Crystal record: Fe3CuSi4 (R3)

This crystal was built from Fe3CoSi4 (R3) by replacing Co by Ir, then replacing Ir by Cu.

How was it computed?
The geometry is from r2SCAN (our DFT code, 500 eV cutoff) under symmetry constraints. Values from the hybrid HSE06 (our DFT code), PBEsol (our DFT code) and the machine-learned potential PET-OMat-S follow a separate relaxation.

Computing times, on virtual CPUs of a shared AMD EPYC server
Method | k-points | One run
r2SCAN (our DFT code) | 9×9×9 | 3.7 min on 1 CPU
r2SCAN (VASP) | 9×9×9 | not given
PBEsol (our DFT code) | 9×9×9 | 1.9 min on 1 CPU
rMS-RPBEl (VASP) | 9×9×9 | not given
HSE06 (our DFT code) | 9×9×9 | 75 s on 16 CPUs
PET-OMat-S | n/a | under 1 s on 1 CPU
PBEsol+DMFT (w2dynamics) | 8×8×8 | not given
One run is the wall time to compute the 8-atom cell from scratch, at fixed geometry with those k-points, plus any analysis of its bands, orbitals and charges, which differs between methods. DMFT's k-points and times are for primitive cells, which can have fewer atoms, and one run covers its bands and all the iterations of its loop.

r2SCAN tends to overstate a metal's moments. HSE06 tends to make a metal's bands too wide and its moments too large, so a GGA is often nearer to measurement. The density of states is a broadened average over interpolated bands, and can be 20% or more from the value at the Fermi level itself. The spins were started parallel, and another order may lie lower.

What does the calculation predict?
Property | r2SCAN | HSE06 | PBEsol | PET-OMat-S
Formation energy (eV/atom) | −0.159 | n/a | −0.484 | −0.376
Spin moment per atom (μB) | 0.27 | 0.38 | 0.12 | n/a
Volume per atom (Å³) | 11.07 | n/a | 10.95 | 11.21
Bulk modulus (GPa) | n/a | n/a | n/a | 198
Density of states at E_F (states/eV per atom) | 0.52 | 0.13 | 0.74 | n/a

It has no band gap in r2SCAN, and the states at the Fermi level are mainly Fe d. It has none in HSE06 either. Dynamical mean-field theory (PBEsol+DMFT in w2dynamics; U = 6.6 eV and J = 0.82 eV on Fe d) describes the paramagnet at 600 K. Such results depend on U and J. The paramagnet is a Fermi liquid. It has a mass enhancement of 1.4 and no large unscreened d moment.

What is known of its stability?
At 0 K, PET-OMat-S finds no imaginary vibration in a supercell of 64 atoms.

Where are the atoms?
The crystal is trigonal, R3 (No. 146, hexagonal axes), with a = 6.272 Å, c = 7.797 Å. Its sites are Si 3a (0, 0, 0.213), 9b (0.4318, 0.0647, 0.105); Fe 9b (0.3994, 0.3131, 0.331); Cu 3a (0, 0, 0.523).